Crystal record: YAu4CuGa2 (P4/mmm)

This crystal was derived from YRh4CuGa2 (P4/mmm) by replacing Rh by Au.

How was it computed?
Structure relaxed by r2SCAN in our DFT code. Relaxed separately: PBEsol (our DFT code) and the machine-learned potential PET-OMAD-S.

Computing times, on virtual CPUs of a shared AMD EPYC server
Method | k-points | One run
r2SCAN (our DFT code) | 9×9×6 | 72 s on 1 CPU
r2SCAN (VASP) | 9×9×6 | not given
PBEsol (our DFT code) | 9×9×6 | 50 s on 1 CPU
MS0 (VASP) | 9×9×6 | not given
r2SCAN+SOC (our DFT code) | 9×9×6 | 90 s on 2 CPUs
HISS+SOC (our DFT code) | 7×7×5 | 2.5 min on 16 CPUs
HSE06 (our DFT code) | 7×7×5 | 50 s on 6 CPUs
PET-OMAD-S | n/a | under 1 s on 1 CPU
One run is the wall time to compute the 8-atom cell from scratch, at fixed geometry with those k-points, plus any analysis of its bands, orbitals and charges, which differs between methods.

A machine-learned potential finds that this structure, once disturbed, distorts and gains at least 29 meV per atom. The density of states is a broadened average over interpolated bands, and can be 20% or more from the value at the Fermi level itself.

What does the calculation predict?
Property | r2SCAN | PBEsol | PET-OMAD-S
Formation energy (eV/atom) | −0.351 | −0.361 | −0.349
Volume per atom (Å³) | 17.77 | 17.31 | 17.31
Bulk modulus (GPa) | n/a | 117 | 109
Density of states at E_F (states/eV per atom) | 0.36 | 0.38 | n/a
Highest phonon at Γ (cm⁻¹) | n/a | 177 | 172

It has no band gap in r2SCAN. It has none in HISS+SOC or HSE06 either.

What is known of its stability?
At 0 K, PBEsol finds it unstable, with imaginary vibration at the zone centre (down to 35i cm⁻¹).

Where are the atoms?
The crystal is tetragonal (P4/mmm). Its primitive cell in POSCAR format:
YAu4CuGa2
1.0
4.5349 0 0
0 4.5349 0
0 0 6.9116
Cu Ga Y Au
1 2 1 4
Direct
0.5 0.5 0.5
0 0 0.5
0.5 0.5 0
0 0 0
0 0.5 0.2813
0 0.5 0.7187
0.5 0 0.2813
0.5 0 0.7187